Relaxed structures: GaAl5P2As4

One point defect at a time was put into GaAl5P2As4: Al vacancy (site 2 of 3); As-on-P antisite; As interstitial. The perfect cell has 36 atoms. Its lattice was held, and the atoms relaxed.

GaAl5P2As4 (Cm), relaxed in PBE (VASP):
{"group": "Cm", "cell": {"a": 6.927, "b": 11.999, "c": 6.929, "beta": 109.45}, "sites": [["Al", "2a", 0.1728, 0, 0.4948], ["Al", "4b", 0.1609, 0.3285, 0.4944], ["Al", "4b", 0.1695, 0.1665, 0.0088], ["As", "2a", 0.2896, 0, 0.8738], ["As", "2a", 0.2921, 0.5, 0.3773], ["As", "4b", 0.2922, 0.3316, 0.874], ["Ga", "2a", 0.1664, 0.5, 0.999], ["P", "4b", 0.292, 0.1662, 0.3754]]}

A neutral Al vacancy (site 2 of 3) in GaAl5P2As4 (Cm), 36-atom cell, spin-polarized, relaxed in PBE (VASP):
35
Lattice="1.1555 -5.9995 6.5333 1.1555 5.9995 6.5333 -9.2357 0 6.5318" pbc="T T T"
Al -2.373 0 3.291
As 0.003 0 4.061
Al 0.006 -4.015 6.455
Al -3.468 -1.961 6.498
Ga 0.011 0 6.54
Al -3.468 1.961 6.498
Al 0.006 4.015 6.455
Ga -6.826 0 6.632
As -1.147 -2.033 7.345
As -1.147 2.033 7.345
As -4.526 0 7.578
Al -4.587 -3.932 9.835
Al -1.151 -2.05 9.826
Al -1.151 2.05 9.826
Al -4.587 3.932 9.835
Al -8.035 -2.067 9.85
Al -8.035 2.067 9.85
As -2.396 0 10.485
P -2.311 -4.013 10.619
P -5.791 -2.053 10.611
P 1.138 -1.979 10.604
P 1.138 1.979 10.604
P -5.791 2.053 10.611
P -2.311 4.013 10.619
Al -5.765 -2.006 12.97
Ga -2.375 0 12.968
Al -5.765 2.006 12.97
As -6.931 -3.998 13.898
As -3.466 -2.024 13.877
As -6.893 0 13.888
As -0.021 0 13.854
As -3.466 2.024 13.877
As -6.931 3.998 13.898
Al -6.969 0 16.374
As -4.595 0 17.188

A neutral As-on-P antisite in GaAl5P2As4 (Cm), 36-atom cell, relaxed in PBE (VASP):
36
Lattice="1.1555 -5.9995 6.5333 1.1555 5.9995 6.5333 -9.2357 0 6.5318" pbc="T T T"
Al -2.361 0.002 3.3
As -0.008 -0.004 4.076
Al -0.005 -4.002 6.465
Al -3.46 -2.001 6.465
Ga -6.927 -0.002 6.541
Ga -0.002 0.001 6.544
Al -3.459 1.998 6.475
Al -0.001 4.002 6.48
As -4.6 -0.008 7.34
As -1.16 -2.023 7.355
As -1.159 2.021 7.355
Al -4.583 -3.945 9.846
Al -8.057 -2.053 9.843
Al -1.128 -2.057 9.836
Al -4.643 -0.053 9.81
Al -8.114 2.059 9.813
Al -1.124 2.058 9.827
Al -4.56 3.993 9.813
P -2.304 -4.005 10.617
P -5.773 -2.009 10.616
P 1.141 -1.99 10.621
As -2.294 -0.001 10.594
As -5.773 1.994 10.615
P 1.152 1.995 10.608
P -2.295 4.009 10.606
Al -5.77 -1.996 13.01
Ga -2.305 0.004 13.062
Al -5.769 1.997 13.079
As -6.941 -3.978 13.872
As -3.462 -2.013 13.874
As -6.92 -0.011 13.906
As 0.013 0.002 13.889
As -3.453 2.021 13.904
As -6.939 3.988 13.904
Al -6.984 -0.005 16.374
As -4.617 0.011 17.137

A neutral As interstitial in GaAl5P2As4 (Cm), 36-atom cell, spin-polarized, relaxed in PBE (VASP):
37
Lattice="1.1555 -5.9995 6.5333 1.1555 5.9995 6.5333 -9.2357 0 6.5318" pbc="T T T"
Al -2.395 -0.064 3.4
As -0.019 0.063 4.132
Ga -6.849 0.122 6.404
Al -3.496 2.003 6.44
Al -3.458 -2.003 6.514
Al 0.018 4.011 6.508
Ga 0.02 0.028 6.596
Al 0.019 -4.017 6.815
As -1.222 2.029 7.337
As -1.165 -1.977 7.414
As -4.594 0.013 7.358
As 1.327 2.352 9.357
Al -7.828 -1.658 9.696
Al -4.588 -3.921 9.777
Al -4.673 0.022 9.836
Al -1.217 1.982 9.844
Al -1.14 -2.079 9.876
Al -8.023 2.037 9.872
Al -4.589 3.943 9.854
P -2.34 -4.03 10.6
P 1.142 -2.1 10.639
P -5.693 -1.967 10.625
As -2.366 -0.055 10.634
P -5.762 1.998 10.647
P -2.319 3.951 10.678
P 0.693 1.187 11.236
Al -5.752 -1.97 13.006
Al -5.773 2.044 13.036
Ga -2.297 -0.008 13.109
As -6.843 4.158 13.739
As -6.855 -3.95 13.933
As -3.465 -2.026 13.909
As -6.888 0 13.903
As -3.465 2.023 13.872
As -0.012 -0.066 14.045
Al -7.011 -0.124 16.404
As -4.615 0.046 17.043
